Relaxed structures: AlGaH6

One point defect at a time was put into AlGaH6: H vacancy (next to 1 Al and 1 Ga); H vacancy (next to 2 Ga); Al vacancy. The perfect cell has 32 atoms. Its lattice was held, and the atoms relaxed.

A neutral H vacancy (next to 1 Al and 1 Ga) in AlGaH6 (Imma), 32-atom cell, relaxed in PBE (GPAW):
31
Lattice="0 -4.5806 4.5806 0 -4.6394 -4.6394 9.2406 0 0" pbc="T T T"
Ga 5.747 -3.424 -3.42
H 4.59 -4.651 -2.799
H 2.335 -5.216 -2.36
H 6.931 -4.061 -2.282
H 9.215 -4.569 -1.923
Ga 1.074 -5.761 -1.255
Al 8.128 -3.428 -1.213
Al 3.327 -8.024 -1.106
Ga 5.85 -1.185 -1.092
H 2.184 -7.011 -0.459
H 7.018 -2.26 -0.479
H 6.319 -9.105 -0.089
H 4.565 -7.477 -0.073
H 9.155 -6.362 -0.074
H 1.797 -4.672 -0.078
H 7.473 -4.522 -0.052
H 0.052 -2.811 -0.103
H 2.95 -0.153 -0.06
H 4.667 -1.857 0.078
H 6.884 -6.816 0.472
H 2.393 -2.348 0.532
Al 8.046 -5.701 1.093
Ga 1.197 -3.5 1.094
Al 3.532 -1.214 1.196
H 0.02 -4.628 1.741
H 8.694 -6.865 2.219
H 6.906 -5.035 2.226
H 5.082 -6.776 2.268
H 2.456 -4.166 2.281
H 0.532 -2.327 2.262
H 4.113 -2.39 2.357

A neutral H vacancy (next to 2 Ga) in AlGaH6 (Imma), 32-atom cell, relaxed in PBE (GPAW):
{"group": "Pmm2", "cell": {"a": 6.478, "b": 6.561, "c": 9.241}, "sites": [["Al", "2e", 0.2513, 0, 0.3728], ["Al", "2f", 0.2502, 0.5, 0.8746], ["Ga", "2g", 0, 0.2509, 0.6248], ["Ga", "2h", 0.5, 0.25, 0.1238], ["H", "1a", 0, 0, 0.3096], ["H", "1b", 0, 0.5, 0.5543], ["H", "1b", 0, 0.5, 0.9409], ["H", "1c", 0.5, 0, 0.0536], ["H", "1c", 0.5, 0, 0.4418], ["H", "1d", 0.5, 0.5, 0.1942], ["H", "1d", 0.5, 0.5, 0.8052], ["H", "4i", 0.1941, 0.3001, 0.7542], ["H", "4i", 0.1994, 0.1854, 0.5019], ["H", "4i", 0.302, 0.1909, 0.2484], ["H", "4i", 0.3027, 0.3095, 0.999]]}
